Relaxed structures: InGa2N3

In InGa2N3, every Ga atom was replaced by Al or Sc. Each began in the structure of InGa2N3, and the atoms and the lattice relaxed within its symmetry.

InGa2N3 (I-4m2), relaxed in PBE (VASP):
{"group": "I-4m2", "cell": {"a": 3.322, "c": 14.241}, "sites": [["Ga", "4e", 0, 0, 0.1728], ["In", "2b", 0, 0, 0.5], ["N", "2c", 0, 0.5, 0.25], ["N", "4f", 0, 0.5, 0.5966]]}

InGa2N3 (I-4m2), relaxed in AM05 (SIESTA):
{"group": "I-4m2", "cell": {"a": 3.303, "c": 14.151}, "sites": [["Ga", "4e", 0, 0, 0.1732], ["In", "2b", 0, 0, 0.5], ["N", "2c", 0, 0.5, 0.25], ["N", "4f", 0, 0.5, 0.597]]}

InAl2N3 (I-4m2), relaxed in AM05 (SIESTA):
{"group": "I-4m2", "cell": {"a": 3.249, "c": 13.736}, "sites": [["Al", "4e", 0, 0, 0.1751], ["In", "2b", 0, 0, 0.5], ["N", "2c", 0, 0.5, 0.25], ["N", "4f", 0, 0.5, 0.6016]]}

InSc2N3 (I-4m2), relaxed in PBE (VASP):
{"group": "I-4m2", "cell": {"a": 3.515, "c": 14.664}, "sites": [["In", "2b", 0, 0, 0.5], ["N", "2c", 0, 0.5, 0.25], ["N", "4f", 0, 0.5, 0.5891], ["Sc", "4e", 0, 0, 0.1686]]}

InSc2N3 (I-4m2), relaxed in AM05 (SIESTA):
{"group": "I-4m2", "cell": {"a": 3.493, "c": 14.524}, "sites": [["In", "2b", 0, 0, 0.5], ["N", "2c", 0, 0.5, 0.25], ["N", "4f", 0, 0.5, 0.5899], ["Sc", "4e", 0, 0, 0.1689]]}

InSc2N3 (I-4m2), held on the lattice of InGa2N3, relaxed in PBE (VASP):
{"group": "I-4m2", "cell": {"a": 3.322, "c": 14.241}, "sites": [["In", "2b", 0, 0, 0.5], ["N", "2c", 0, 0.5, 0.25], ["N", "4f", 0, 0.5, 0.5885], ["Sc", "4e", 0, 0, 0.1686]]}

InSc2N3 (I-4m2), held on the lattice of InGa2N3, relaxed in AM05 (SIESTA):
{"group": "I-4m2", "cell": {"a": 3.303, "c": 14.152}, "sites": [["In", "2b", 0, 0, 0.5], ["N", "2c", 0, 0.5, 0.25], ["N", "4f", 0, 0.5, 0.5893], ["Sc", "4e", 0, 0, 0.169]]}
